Tetragonal Au2CuTiTe4 from first principles

This crystal was derived from Au2CuSnTe4 (I-42m) by replacing Sn by Ti.

Method
Structure relaxed by r2SCAN in a DFT program. Relaxed separately: PBEsol and the machine-learned potential PET-MAD-S 1.6.

Computing times, on virtual CPUs of a shared AMD EPYC server
Method | k-points | One run
r2SCAN | 8×8×8 | 3 min on 1 CPU
PBEsol | 8×8×8 | 88 s on 1 CPU
r2SCAN+SOC | 8×8×8 | 2.1 min on 4 CPUs
PET-MAD-S 1.6 | n/a | under 1 s on 1 CPU
One run is the wall time to compute the 8-atom cell from scratch, at fixed geometry with those k-points, plus any analysis of its bands, orbitals and charges, which differs between methods.

The density of states is a broadened average over interpolated bands, and can be 20% or more from the value at the Fermi level itself.

Structure
The crystal is tetragonal (I-42m). Its primitive cell in extended XYZ format, in Å:
8
Lattice="-3.0768 3.0768 6.1526 3.0768 -3.0768 6.1526 3.0768 3.0768 -6.1526" pbc="T T T"
Cu 0 0 0
Ti 0 0 6.153
Te -1.567 1.567 7.577
Te 1.567 1.567 4.728
Te 1.567 -1.567 7.577
Te 1.51 1.51 -1.424
Au 3.077 0 3.076
Au 0 3.077 3.076

Properties
Property | r2SCAN | PBEsol | PET-MAD-S 1.6
Formation energy (eV/atom) | −0.213 | −0.101 | −0.239
Volume per atom (Å³) | 29.12 | 28.27 | 29.03
Bulk modulus (GPa) | 58 | n/a | 58
Density of states at E_F (states/eV per atom) | 0.70 | 0.70 | n/a
Shear modulus (GPa) | 5 | n/a | 4
Highest phonon at Γ (cm⁻¹) | n/a | 271 | 256

It has no band gap in r2SCAN.

Stability
At 0 K, PBEsol finds almost no stiffness against one strain.